Relaxed structures: MgAu5Ag2

In MgAu5Ag2, one Mg atom in 4 was replaced by Zn or Cd. All runs used one cell of 32 atoms, in which the atoms and the lattice relaxed.

MgAu5Ag2 (C2/m), relaxed in r2SCAN:
{"group": "C2/m", "cell": {"a": 5.763, "b": 5.768, "c": 8.806, "beta": 109.01}, "sites": [["Ag", "4i", 0.2479, 0.5, 0.4961], ["Au", "2b", 0, 0.5, 0], ["Au", "8j", 0.1266, 0.2499, 0.7531], ["Mg", "2a", 0, 0, 0]]}

MgAu5Ag2 (C2/m), relaxed in PBEsol:
{"group": "C2/m", "cell": {"a": 5.709, "b": 5.712, "c": 8.725, "beta": 109.01}, "sites": [["Ag", "4i", 0.2478, 0.5, 0.4959], ["Au", "2b", 0, 0.5, 0], ["Au", "8j", 0.126, 0.25, 0.7519], ["Mg", "2a", 0, 0, 0]]}

MgAu5Ag2 (C2/m), relaxed in HSE06:
{"group": "C2/m", "cell": {"a": 5.759, "b": 5.764, "c": 8.873, "beta": 108.81}, "sites": [["Ag", "4i", 0.2477, 0.5, 0.4955], ["Au", "2b", 0, 0.5, 0], ["Au", "8j", 0.1272, 0.2499, 0.7539], ["Mg", "2a", 0, 0, 0]]}

MgAu5Ag2 (C2/m), relaxed in HSEsol:
{"group": "C2/m", "cell": {"a": 5.694, "b": 5.696, "c": 8.76, "beta": 108.86}, "sites": [["Ag", "4i", 0.2477, 0.5, 0.4956], ["Au", "2b", 0, 0.5, 0], ["Au", "8j", 0.1266, 0.2499, 0.7529], ["Mg", "2a", 0, 0, 0]]}

Zn substituting for Mg in MgAu5Ag2 (C2/m), 1 in 4, relaxed in r2SCAN:
{"group": "C2/m", "cell": {"a": 11.482, "b": 11.492, "c": 8.828, "beta": 108.85}, "sites": [["Ag", "4i", 0.126, 0.5, 0.5038], ["Ag", "4i", 0.1264, 0, 0.5052], ["Ag", "8j", 0.1241, 0.25, 0.4967], ["Au", "4g", 0, 0.2479, 0], ["Au", "4i", 0.248, 0, 0], ["Au", "8j", 0.0628, 0.1244, 0.7536], ["Au", "8j", 0.0636, 0.375, 0.7539], ["Au", "8j", 0.1861, 0.1244, 0.2469], ["Au", "8j", 0.1863, 0.3748, 0.2457], ["Mg", "2b", 0, 0.5, 0], ["Mg", "4e", 0.25, 0.25, 0], ["Zn", "2a", 0, 0, 0]]}

Zn substituting for Mg in MgAu5Ag2 (C2/m), 1 in 4, relaxed in PBEsol:
{"group": "C2/m", "cell": {"a": 11.384, "b": 11.39, "c": 8.731, "beta": 108.93}, "sites": [["Ag", "4i", 0.1261, 0.5, 0.5041], ["Ag", "4i", 0.1264, 0, 0.5054], ["Ag", "8j", 0.1241, 0.25, 0.4966], ["Au", "4g", 0, 0.248, 0], ["Au", "4i", 0.2479, 0, 0], ["Au", "8j", 0.0624, 0.1244, 0.7526], ["Au", "8j", 0.0633, 0.375, 0.7526], ["Au", "8j", 0.1862, 0.1244, 0.2478], ["Au", "8j", 0.1867, 0.3748, 0.2471], ["Mg", "2b", 0, 0.5, 0], ["Mg", "4e", 0.25, 0.25, 0], ["Zn", "2a", 0, 0, 0]]}

Zn substituting for Mg in MgAu5Ag2 (C2/m), 1 in 4, relaxed in HSE06:
{"group": "C2/m", "cell": {"a": 11.488, "b": 11.5, "c": 8.881, "beta": 108.75}, "sites": [["Ag", "4i", 0.1261, 0.5, 0.5044], ["Ag", "4i", 0.1265, 0, 0.5056], ["Ag", "8j", 0.124, 0.25, 0.4962], ["Au", "4g", 0, 0.2482, 0], ["Au", "4i", 0.2482, 0, 0], ["Au", "8j", 0.0631, 0.1245, 0.7543], ["Au", "8j", 0.0638, 0.375, 0.7546], ["Au", "8j", 0.1859, 0.1245, 0.246], ["Au", "8j", 0.1861, 0.3748, 0.2451], ["Mg", "2b", 0, 0.5, 0], ["Mg", "4e", 0.25, 0.25, 0], ["Zn", "2a", 0, 0, 0]]}

Cd substituting for Mg in MgAu5Ag2 (C2/m), 1 in 4, relaxed in r2SCAN:
{"group": "C2/m", "cell": {"a": 11.545, "b": 11.556, "c": 8.829, "beta": 108.98}, "sites": [["Ag", "4i", 0.1257, 0.5, 0.5032], ["Ag", "4i", 0.126, 0, 0.503], ["Ag", "8j", 0.1239, 0.2503, 0.4961], ["Au", "4g", 0, 0.2525, 0], ["Au", "4i", 0.2474, 0.5, 0.0002], ["Au", "8j", 0.0632, 0.3753, 0.7528], ["Au", "8j", 0.0638, 0.1261, 0.7504], ["Au", "8j", 0.1866, 0.3751, 0.2474], ["Au", "8j", 0.1885, 0.126, 0.2496], ["Cd", "2a", 0, 0, 0], ["Mg", "2b", 0, 0.5, 0], ["Mg", "4e", 0.25, 0.25, 0]]}

Cd substituting for Mg in MgAu5Ag2 (C2/m), 1 in 4, relaxed in PBEsol:
{"group": "C2/m", "cell": {"a": 11.436, "b": 11.444, "c": 8.739, "beta": 109.02}, "sites": [["Ag", "4i", 0.1257, 0.5, 0.5035], ["Ag", "4i", 0.1261, 0, 0.5034], ["Ag", "8j", 0.124, 0.2502, 0.4962], ["Au", "4g", 0, 0.2522, 0], ["Au", "4i", 0.2479, 0.5, 0.0003], ["Au", "8j", 0.0629, 0.3752, 0.7516], ["Au", "8j", 0.0633, 0.1259, 0.7495], ["Au", "8j", 0.187, 0.375, 0.2486], ["Au", "8j", 0.1884, 0.1258, 0.2503], ["Cd", "2a", 0, 0, 0], ["Mg", "2b", 0, 0.5, 0], ["Mg", "4e", 0.25, 0.25, 0]]}

Cd substituting for Mg in MgAu5Ag2 (C2/m), 1 in 4, relaxed in HSE06:
{"group": "C2/m", "cell": {"a": 11.537, "b": 11.548, "c": 8.897, "beta": 108.8}, "sites": [["Ag", "4i", 0.1258, 0.5, 0.5038], ["Ag", "4i", 0.1262, 0, 0.5037], ["Ag", "8j", 0.1239, 0.2502, 0.4958], ["Au", "4g", 0, 0.2525, 0], ["Au", "4i", 0.2475, 0.5, 0.0003], ["Au", "8j", 0.0634, 0.3753, 0.7536], ["Au", "8j", 0.064, 0.126, 0.7513], ["Au", "8j", 0.1864, 0.3751, 0.2466], ["Au", "8j", 0.1881, 0.126, 0.2486], ["Cd", "2a", 0, 0, 0], ["Mg", "2b", 0, 0.5, 0], ["Mg", "4e", 0.25, 0.25, 0]]}

Cd substituting for Mg in MgAu5Ag2 (C2/m), 1 in 4, relaxed in HSEsol:
{"group": "C2/m", "cell": {"a": 11.395, "b": 11.401, "c": 8.791, "beta": 108.78}, "sites": [["Ag", "4i", 0.1258, 0.5, 0.5038], ["Ag", "4i", 0.1262, 0, 0.5038], ["Ag", "8j", 0.1239, 0.2502, 0.4959], ["Au", "4g", 0, 0.2522, 0], ["Au", "4i", 0.2477, 0.5, 0.0001], ["Au", "8j", 0.0632, 0.3752, 0.7525], ["Au", "8j", 0.0636, 0.1258, 0.7505], ["Au", "8j", 0.1867, 0.375, 0.2476], ["Au", "8j", 0.1881, 0.1258, 0.2494], ["Cd", "2a", 0, 0, 0], ["Mg", "2b", 0, 0.5, 0], ["Mg", "4e", 0.25, 0.25, 0]]}
